Relaxed structures: In5Ga2P2As5

In In5Ga2P2As5, one P atom in 6 (next to 1 Ga and 3 In) was replaced by S or Ge. All runs used one cell of 42 atoms, in which the atoms and the lattice relaxed.

In5Ga2P2As5 (Cm), relaxed in r2SCAN:
{"group": "Cm", "cell": {"a": 7.254, "b": 4.188, "c": 24.144, "beta": 95.75}, "sites": [["As", "2a", 0.0753, 0.5, 0.7259], ["As", "2a", 0.1424, 0, 0.4272], ["As", "2a", 0.2864, 0, 0.8591], ["As", "2a", 0.3589, 0.5, 0.5767], ["As", "2a", 0.4259, 0, 0.2778], ["Ga", "2a", 0.0343, 0, 0.1028], ["Ga", "2a", 0.1093, 0.5, 0.8278], ["In", "2a", 0.1789, 0, 0.5367], ["In", "2a", 0.2459, 0.5, 0.2378], ["In", "2a", 0.3231, 0, 0.9693], ["In", "2a", 0.3954, 0.5, 0.6861], ["In", "2a", 0.4624, 0, 0.3872], ["P", "2a", 0.0015, 0, 0.0045], ["P", "2a", 0.2104, 0.5, 0.1311]]}

In5Ga2P2As5 (Cm), relaxed in PBEsol:
{"group": "Cm", "cell": {"a": 7.229, "b": 4.173, "c": 24.082, "beta": 95.75}, "sites": [["As", "2a", 0.0742, 0.5, 0.7224], ["As", "2a", 0.1411, 0, 0.4232], ["As", "2a", 0.2135, 0.5, 0.1406], ["As", "2a", 0.3576, 0.5, 0.5729], ["As", "2a", 0.4246, 0, 0.2739], ["Ga", "2a", 0.3905, 0, 0.1716], ["Ga", "2a", 0.4657, 0.5, 0.897], ["In", "2a", 0.0377, 0.5, 0.6132], ["In", "2a", 0.1046, 0, 0.3138], ["In", "2a", 0.1768, 0.5, 0.0304], ["In", "2a", 0.2544, 0, 0.7629], ["In", "2a", 0.3212, 0.5, 0.4635], ["P", "2a", 0.2898, 0, 0.8692], ["P", "2a", 0.4985, 0.5, 0.9954]]}

In5Ga2P2As5 (started in Cm), relaxed in HSE06:
{"group": "R3m", "cell": {"a": 4.189, "c": 72.122}, "sites": [["As", "3a", 0, 0, 0.1424], ["As", "3a", 0, 0, 0.2864], ["As", "3a", 0, 0, 0.426], ["As", "3a", 0, 0, 0.5752], ["As", "3a", 0, 0, 0.8588], ["Ga", "3a", 0, 0, 0.0343], ["Ga", "3a", 0, 0, 0.6092], ["In", "3a", 0, 0, 0.1789], ["In", "3a", 0, 0, 0.3231], ["In", "3a", 0, 0, 0.4624], ["In", "3a", 0, 0, 0.746], ["In", "3a", 0, 0, 0.8953], ["P", "3a", 0, 0, 0.0015], ["P", "3a", 0, 0, 0.7105]]}

S substituting for P (next to 1 Ga and 3 In) in In5Ga2P2As5 (Cm), 1 in 6, relaxed in r2SCAN:
42
Lattice="-6.3111 -3.6437 -0.0067 -0.0048 -7.2792 -0.0034 2.1229 1.2257 23.9988" pbc="T T T"
P -4.21 -7.28 0.143
P -2.103 -3.641 0.146
S 0.002 0.001 0.107
Ga -4.212 -7.282 2.524
Ga -2.106 -3.642 2.528
Ga 0 0 2.572
P -2.101 -6.068 3.125
P -4.208 -2.429 3.126
P 0.001 -2.421 3.129
In -2.096 -6.068 5.699
In -4.207 -2.429 5.7
In 0.004 -2.417 5.702
As -4.201 -4.856 6.648
As 0 -4.846 6.651
As -2.104 -1.215 6.651
In -4.2 -4.852 9.285
In 0.004 -4.847 9.288
In -2.098 -1.211 9.288
As -4.206 -7.28 10.237
As -2.101 -3.638 10.24
As 0.005 0.003 10.238
In -4.2 -7.278 12.871
In -2.096 -3.634 12.874
In 0.012 0.007 12.874
As -2.098 -6.063 13.824
As -4.2 -2.425 13.832
As 0.007 -2.421 13.828
In -2.09 -6.058 16.455
In -4.192 -2.42 16.466
In 0.015 -2.417 16.458
As -4.195 -4.851 17.413
As 0.008 -4.843 17.416
As -2.087 -1.205 17.415
Ga -4.193 -4.856 19.861
Ga 0.004 -4.838 19.864
Ga -2.079 -1.2 19.863
As -4.196 -7.289 20.592
As -2.104 -3.625 20.595
As 0.028 0.016 20.599
In -4.186 -7.193 23.217
In -2.015 -3.664 23.22
In -0.041 -0.024 23.226

S substituting for P (next to 1 Ga and 3 In) in In5Ga2P2As5 (Cm), 1 in 6, relaxed in PBEsol:
42
Lattice="-6.2896 -3.6313 -0.0052 -0.0099 -7.2455 -0.0026 2.1115 1.2191 23.8843" pbc="T T T"
P -4.202 -7.248 0.146
P -2.099 -3.629 0.149
S 0 0 0.108
Ga -4.198 -7.25 2.515
Ga -2.098 -3.625 2.517
Ga 0.002 0.001 2.553
P -2.099 -6.043 3.098
P -4.196 -2.423 3.097
P -0.003 -2.411 3.1
In -2.09 -6.043 5.659
In -4.196 -2.423 5.659
In 0.001 -2.403 5.661
As -4.189 -4.839 6.608
As -0.006 -4.823 6.61
As -2.101 -1.213 6.611
In -4.188 -4.834 9.233
In 0 -4.824 9.236
In -2.092 -1.208 9.236
As -4.197 -7.25 10.186
As -2.098 -3.624 10.189
As 0.003 0.002 10.185
In -4.191 -7.248 12.809
In -2.093 -3.619 12.812
In 0.011 0.006 12.809
As -2.097 -6.038 13.761
As -4.189 -2.418 13.771
As 0.002 -2.411 13.763
In -2.088 -6.032 16.38
In -4.178 -2.412 16.393
In 0.012 -2.406 16.383
As -4.185 -4.834 17.339
As 0.001 -4.821 17.341
As -2.082 -1.202 17.34
Ga -4.184 -4.841 19.783
Ga -0.004 -4.817 19.786
Ga -2.073 -1.197 19.785
As -4.189 -7.262 20.504
As -2.104 -3.611 20.507
As 0.024 0.014 20.511
In -4.176 -7.169 23.123
In -2.017 -3.647 23.125
In -0.044 -0.025 23.131

S substituting for P (next to 1 Ga and 3 In) in In5Ga2P2As5 (Cm), 1 in 6, relaxed in HSE06:
42
Lattice="-6.3148 -3.6459 0.0003 -0.0022 -7.288 0.0002 2.104 1.2147 23.9883" pbc="T T T"
P -4.212 -7.289 0.145
P -2.106 -3.645 0.145
S 0 0 0.103
Ga -4.21 -7.289 2.536
Ga -2.105 -3.644 2.536
Ga 0.001 0.001 2.579
P -2.104 -6.075 3.135
P -4.212 -2.432 3.135
P -0.001 -2.427 3.134
In -2.101 -6.077 5.707
In -4.215 -2.433 5.707
In 0 -2.423 5.707
As -4.207 -4.862 6.652
As -0.002 -4.854 6.652
As -2.109 -1.218 6.652
In -4.21 -4.861 9.29
In -0.002 -4.857 9.29
In -2.106 -1.216 9.29
As -4.212 -7.29 10.237
As -2.107 -3.645 10.237
As -0.001 0 10.233
In -4.212 -7.291 12.872
In -2.108 -3.644 12.872
In 0.001 0 12.869
As -2.107 -6.075 13.819
As -4.212 -2.432 13.826
As -0.002 -2.429 13.818
In -2.107 -6.074 16.449
In -0.001 -2.429 16.449
In -4.211 -2.431 16.459
As -4.212 -4.864 17.403
As -0.005 -4.858 17.403
As -2.103 -1.214 17.402
Ga -4.211 -4.87 19.858
Ga -0.011 -4.854 19.858
Ga -2.097 -1.211 19.858
As -4.212 -7.305 20.597
As -2.12 -3.638 20.597
As 0.012 0.007 20.597
In -4.211 -7.215 23.222
In -2.042 -3.682 23.222
In -0.065 -0.038 23.222

Ge substituting for P (next to 1 Ga and 3 In) in In5Ga2P2As5 (Cm), 1 in 6, relaxed in r2SCAN:
42
Lattice="-6.2994 -3.6369 0.0024 -0.0015 -7.2712 0.0012 2.0928 1.2083 24.0552" pbc="T T T"
P -4.201 -7.271 0.103
P -2.099 -3.636 0.102
Ge 0.001 0 0.09
Ga -4.202 -7.273 2.475
Ga -2.101 -3.637 2.474
Ga -0.003 -0.002 2.505
P -2.116 -6.053 3.179
P -4.187 -2.418 3.178
P -0.002 -2.441 3.178
In -2.114 -6.054 5.728
In -4.19 -2.419 5.727
In -0.002 -2.438 5.727
As -0.003 -4.859 6.696
As -4.211 -4.844 6.698
As -2.093 -1.208 6.696
In -0.003 -4.852 9.32
In -4.205 -4.848 9.321
In -2.101 -1.213 9.32
As -4.204 -7.273 10.28
As -2.103 -3.638 10.278
As -0.004 -0.002 10.284
In -4.204 -7.271 12.911
In -2.101 -3.64 12.91
In -0.006 -0.004 12.915
As -2.106 -6.061 13.871
As -4.203 -2.426 13.859
As -0.004 -2.427 13.87
In -2.106 -6.062 16.51
In -4.203 -2.427 16.492
In -0.005 -2.427 16.509
As -0.001 -4.854 17.447
As -4.205 -4.845 17.448
As -2.109 -1.218 17.447
Ga 0.001 -4.855 19.909
Ga -4.206 -4.842 19.91
Ga -2.113 -1.22 19.909
As -2.092 -3.648 20.649
As -0.02 -0.011 20.649
As -4.206 -7.259 20.65
In -4.206 -7.253 23.32
In -2.086 -3.65 23.319
In -0.026 -0.015 23.319

Ge substituting for P (next to 1 Ga and 3 In) in In5Ga2P2As5 (Cm), 1 in 6, relaxed in PBEsol:
42
Lattice="-6.2816 -3.6267 0.0032 -0.0025 -7.249 0.0016 2.0846 1.2035 23.9582" pbc="T T T"
P -4.19 -7.25 0.101
P -2.094 -3.626 0.1
Ge 0 0 0.084
Ga -4.192 -7.251 2.47
Ga -2.097 -3.627 2.468
Ga -0.004 -0.002 2.502
P -2.111 -6.036 3.157
P -4.178 -2.412 3.155
P -0.003 -2.432 3.155
In -2.11 -6.037 5.694
In -4.179 -2.413 5.692
In -0.004 -2.431 5.692
As -4.202 -4.83 6.663
As -0.005 -4.846 6.661
As -2.088 -1.206 6.661
In -4.194 -4.834 9.277
In -0.005 -4.838 9.275
In -2.096 -1.21 9.275
As -4.194 -7.252 10.235
As -2.098 -3.628 10.233
As -0.005 -0.003 10.24
In -4.194 -7.249 12.858
In -2.096 -3.629 12.856
In -0.008 -0.004 12.862
As -2.102 -6.044 13.818
As -4.192 -2.42 13.803
As -0.006 -2.421 13.816
In -2.101 -6.044 16.449
In -4.192 -2.42 16.427
In -0.006 -2.42 16.447
As -4.195 -4.83 17.385
As -0.002 -4.84 17.383
As -2.104 -1.215 17.384
Ga -4.196 -4.829 19.848
Ga -0.001 -4.842 19.846
Ga -2.109 -1.218 19.846
As -4.197 -7.238 20.575
As -2.088 -3.638 20.574
As -0.021 -0.012 20.573
In -4.197 -7.227 23.235
In -2.079 -3.643 23.234
In -0.033 -0.019 23.235

Ge substituting for P (next to 1 Ga and 3 In) in In5Ga2P2As5 (Cm), 1 in 6, relaxed in HSE06:
42
Lattice="-6.2929 -3.6332 0.0005 -0.0014 -7.264 0.0003 2.0961 1.2102 24.1435" pbc="T T T"
P -4.198 -7.264 0.107
P -2.098 -3.634 0.107
Ge -0.001 -0.001 0.108
Ga -4.196 -7.264 2.492
Ga -2.098 -3.633 2.492
Ga 0 0 2.524
P -2.114 -6.045 3.211
P -4.18 -2.413 3.21
P 0 -2.439 3.21
In -2.112 -6.046 5.756
In -4.182 -2.414 5.755
In -0.001 -2.437 5.755
As -0.001 -4.855 6.731
As -4.206 -4.838 6.731
As -2.088 -1.206 6.731
In -4.199 -4.842 9.353
In -0.001 -4.846 9.353
In -2.096 -1.21 9.353
As -4.197 -7.265 10.318
As -2.098 -3.633 10.318
As -0.001 -0.001 10.327
In -4.197 -7.262 12.95
In -2.096 -3.634 12.95
In -0.004 -0.002 12.957
As -2.101 -6.054 13.917
As -4.195 -2.422 13.903
As -0.002 -2.423 13.917
In -4.196 -2.422 16.538
In -2.1 -6.054 16.558
In -0.001 -2.423 16.558
As -4.198 -4.838 17.498
As 0.003 -4.847 17.498
As -2.104 -1.215 17.498
Ga -4.198 -4.835 19.969
Ga 0.005 -4.849 19.969
Ga -2.107 -1.216 19.968
As -4.198 -7.249 20.722
As -2.085 -3.642 20.722
As -0.017 -0.01 20.723
In -4.195 -7.239 23.387
In -2.075 -3.645 23.387
In -0.024 -0.014 23.389
